Relaxed structures: TlAsF4

In TlAsF4, every As atom was replaced by P, Sb or Bi. Each began in the structure of TlAsF4, and the atoms and the lattice relaxed within its symmetry.

TlAsF4 (C2), relaxed in vdW-DF3-opt2 (Quantum ESPRESSO):
{"group": "C2", "cell": {"a": 7.89, "b": 4.632, "c": 6.527, "beta": 109.92}, "sites": [["As", "2b", 0, 0.506, 0.5], ["F", "4c", 0.1165, 0.5413, 0.8174], ["F", "4c", 0.1538, 0.7749, 0.4745], ["Tl", "2a", 0, 0.018, 0]]}

TlAsF4 (C2), relaxed in WC (GPAW):
{"group": "C2", "cell": {"a": 7.74, "b": 4.727, "c": 6.344, "beta": 108.43}, "sites": [["As", "2b", 0, 0.5083, 0.5], ["F", "4c", 0.1193, 0.5489, 0.8198], ["F", "4c", 0.1549, 0.772, 0.4653], ["Tl", "2a", 0, 0.0063, 0]]}

TlPF4 (C2), unstable to distortion according to a learned potential, relaxed in PBEsol (our DFT code):
{"group": "C2", "cell": {"a": 8.247, "b": 4.799, "c": 6.082, "beta": 114.09}, "sites": [["F", "4c", 0.1126, 0.5546, 0.8232], ["F", "4c", 0.1433, 0.7405, 0.4851], ["P", "2b", 0, 0.5197, 0.5], ["Tl", "2a", 0, 0.0465, 0]]}

TlPF4 (C2), unstable to distortion according to a learned potential, relaxed in vdW-DF3-opt2 (Quantum ESPRESSO):
{"group": "C2", "cell": {"a": 8.216, "b": 4.685, "c": 6.275, "beta": 115.36}, "sites": [["F", "4c", 0.1081, 0.5512, 0.8215], ["F", "4c", 0.1481, 0.746, 0.4979], ["P", "2b", 0, 0.5165, 0.5], ["Tl", "2a", 0, 0.0453, 0]]}

TlPF4 (C2), unstable to distortion according to a learned potential, relaxed in WC (SIESTA):
{"group": "C2", "cell": {"a": 8.022, "b": 4.775, "c": 6.049, "beta": 113.0}, "sites": [["F", "4c", 0.1129, 0.5515, 0.8284], ["F", "4c", 0.1499, 0.7462, 0.4848], ["P", "2b", 0, 0.5158, 0.5], ["Tl", "2a", 0, 0.0452, 0]]}

TlSbF4 (C2), relaxed in r2SCAN (our DFT code):
{"group": "C2", "cell": {"a": 7.782, "b": 4.869, "c": 6.377, "beta": 104.62}, "sites": [["F", "4c", 0.1294, 0.5698, 0.8199], ["F", "4c", 0.1558, 0.7702, 0.4382], ["Sb", "2b", 0, 0.4834, 0.5], ["Tl", "2a", 0, 0.9929, 0]]}

TlSbF4 (C2), relaxed in PBEsol (our DFT code):
{"group": "C2", "cell": {"a": 7.638, "b": 4.826, "c": 6.589, "beta": 105.64}, "sites": [["F", "4c", 0.1254, 0.5601, 0.8196], ["F", "4c", 0.1597, 0.7843, 0.4489], ["Sb", "2b", 0, 0.4854, 0.5], ["Tl", "2a", 0, 0.9821, 0]]}

TlSbF4 (C2), relaxed in vdW-DF3-opt2 (Quantum ESPRESSO) (doubtful: it relaxed to a cell whose proportions differ from the given one's by over 8%):
{"group": "C2", "cell": {"a": 7.647, "b": 4.663, "c": 6.748, "beta": 105.85}, "sites": [["F", "4c", 0.1219, 0.5448, 0.8189], ["F", "4c", 0.1586, 0.7967, 0.4536], ["Sb", "2b", 0, 0.4753, 0.5], ["Tl", "2a", 0, 0.9982, 0]]}

TlSbF4 (C2), relaxed in WC (GPAW):
{"group": "C2", "cell": {"a": 7.619, "b": 4.76, "c": 6.475, "beta": 105.34}, "sites": [["F", "4c", 0.126, 0.5595, 0.8224], ["F", "4c", 0.1588, 0.7825, 0.4468], ["Sb", "2b", 0, 0.4805, 0.5], ["Tl", "2a", 0, 0.9918, 0]]}

TlBiF4 (R-3m), relaxed in PBEsol (our DFT code) (doubtful: two programs disagree under PBEsol):
{"group": "R-3m", "cell": {"a": 4.138, "c": 22.074}, "sites": [["Bi", "3a", 0, 0, 0], ["F", "6c", 0, 0, 0.1016], ["F", "6c", 0, 0, 0.3538], ["Tl", "3b", 0, 0, 0.5]]}

TlBiF4 (R-3m), relaxed in vdW-DF3-opt2 (Quantum ESPRESSO):
{"group": "R-3m", "cell": {"a": 4.17, "c": 22.154}, "sites": [["Bi", "3b", 0, 0, 0.5], ["F", "6c", 0, 0, 0.146], ["F", "6c", 0, 0, 0.3981], ["Tl", "3a", 0, 0, 0]]}

TlBiF4 (started in R-3m), relaxed in WC (GPAW):
{"group": "C2/m", "cell": {"a": 7.144, "b": 4.125, "c": 7.697, "beta": 108.03}, "sites": [["Bi", "2d", 0, 0.5, 0.5], ["F", "4i", 0.1021, 0.5, 0.8062], ["F", "4i", 0.1457, 0, 0.437], ["Tl", "2a", 0, 0, 0]]}

TlSbF4 (C2), held on the lattice of TlAsF4, relaxed in r2SCAN (our DFT code):
{"group": "C2", "cell": {"a": 7.927, "b": 4.744, "c": 6.306, "beta": 108.97}, "sites": [["F", "4c", 0.13, 0.5638, 0.8351], ["F", "4c", 0.1562, 0.7724, 0.4541], ["Sb", "2b", 0, 0.4765, 0.5], ["Tl", "2a", 0, 0.0075, 0]]}

TlSbF4 (C2), held on the lattice of TlAsF4, relaxed in PBEsol (our DFT code):
{"group": "C2", "cell": {"a": 7.831, "b": 4.772, "c": 6.406, "beta": 108.87}, "sites": [["F", "4c", 0.1275, 0.5579, 0.8346], ["F", "4c", 0.1591, 0.7812, 0.4581], ["Sb", "2b", 0, 0.4807, 0.5], ["Tl", "2a", 0, 0.9974, 0]]}

TlSbF4 (C2), held on the lattice of TlAsF4, relaxed in vdW-DF3-opt2 (Quantum ESPRESSO):
{"group": "C2", "cell": {"a": 7.893, "b": 4.629, "c": 6.525, "beta": 109.81}, "sites": [["F", "4c", 0.1256, 0.5456, 0.8362], ["F", "4c", 0.1587, 0.7921, 0.4655], ["Sb", "2b", 0, 0.4721, 0.5], ["Tl", "2a", 0, 0.009, 0]]}

TlSbF4 (C2), held on the lattice of TlAsF4, relaxed in WC (GPAW):
{"group": "C2", "cell": {"a": 7.743, "b": 4.726, "c": 6.346, "beta": 108.53}, "sites": [["F", "4c", 0.1271, 0.5572, 0.8357], ["F", "4c", 0.1594, 0.7809, 0.4577], ["Sb", "2b", 0, 0.4768, 0.5], ["Tl", "2a", 0, 0.0035, 0]]}
